W2V2S5Se3 (P3m1)

This crystal was derived from W2Mo2S5Se3 (P3m1; itself made from MoS2 by substitution) by replacing Mo by V.

Structure relaxed by PBE+D3(BJ) in the program VASP.

Computing times, on virtual CPUs of a shared server
Method | k-points | One run
PBE+D3(BJ) (VASP) | 11×11×1 | 5.2 min on 2 CPUs
One run is the wall time to compute the 12-atom cell from scratch, at fixed geometry with those k-points, plus any analysis of its bands, orbitals and charges, which differs between methods.

The density of states is a broadened average over interpolated bands, and can be 20% or more from the value at the Fermi level itself. The formation energy's elemental references include the S8 molecule. The spins were started parallel, and another order may lie lower.

The crystal is trigonal, P3m1 (No. 156), with a = 3.192 Å, c = 24.395 Å. Its sites are S 1a (0, 0, 0.8097), 1b (1/3, 2/3, 0.5602), 1a (0, 0, 0.9377), 1a (0, 0, 0.3144), 1a (0, 0, 0.4424); Se 1b (1/3, 2/3, 0.6867), 1b (1/3, 2/3, 0.1927), 1b (1/3, 2/3, 0.0595); V 1a (0, 0, 0.6185), 1a (0, 0, 0.1261); W 1b (1/3, 2/3, 0.8737), 1b (1/3, 2/3, 0.3784).

Formation energy (eV/atom): PBE+D3(BJ) gives −0.849
Spin moment per atom (μB): PBE+D3(BJ) gives 0.14
Volume per atom (Å³): PBE+D3(BJ) gives 17.93
Density of states within 0.4 eV of E_F (states/eV per atom): PBE+D3(BJ) gives 0.28

It has no band gap in PBE+D3(BJ), and the states at the Fermi level are mainly V d.